LaScCu3Ni (P3m1)

LaScCu3Ni was modelled from LaScCu4 (P6/mmm) by replacing 25% of the Cu by Ni in an ordered pattern.

Structure relaxed by r2SCAN in the program VASP. Relaxed separately: PBEsol (VASP), the machine-learned potential PET-OMat-S and BEEF-vdW (VASP).

Computing times, on virtual CPUs of a shared Intel Xeon server
Method | k-points | One run
r2SCAN (VASP) | 10×10×6 | 3.5 min on 8 CPUs
PBEsol (VASP) | 10×10×6 | 2.3 min on 2 CPUs
BEEF-vdW (VASP) | 10×10×6 | 2.8 min on 2 CPUs
PET-OMat-S | n/a | under 1 s on 1 CPU
One run is the wall time to compute the 6-atom cell from scratch, at fixed geometry with those k-points, plus any analysis of its bands, orbitals and charges, which differs between methods.

The properties listed below are for a state with no moment on Ni. BEEF-vdW is a GGA with nonlocal correlation for dispersion forces, fitted with surface chemistry in mind. The density of states is a broadened average over interpolated bands, and can be 20% or more from the value at the Fermi level itself.

The crystal is trigonal (P3m1). Its primitive cell in extended XYZ format, in Å:
6
Lattice="4.2 0 0 -2.1 3.6373 0 0 0 6.9511" pbc="T T T"
Sc 0 0 3.441
Ni 0 2.425 2.137
Cu 2.1 1.212 4.846
Cu 2.1 1.212 2.093
Cu 0 2.425 4.824
La 0 0 0.038

Method | Formation energy (eV/atom) | Volume per atom (Å³) | Bulk modulus (GPa) | Density of states within 0.4 eV of E_F (states/eV per atom)
r2SCAN | −0.241 | 17.70 | n/a | 0.64
PBEsol | −0.227 | 17.17 | n/a | 0.68
PET-OMat-S | −0.260 | 17.89 | 81 | n/a
BEEF-vdW | −0.275 | 18.35 | n/a | 0.74

It has no band gap in r2SCAN.

At 0 K, PET-OMat-S finds no imaginary vibration in a supercell of 48 atoms. Its r2SCAN energy of mixing from LaScCu4 and LaScNi4 in the P6/mmm structure is −3 meV/atom.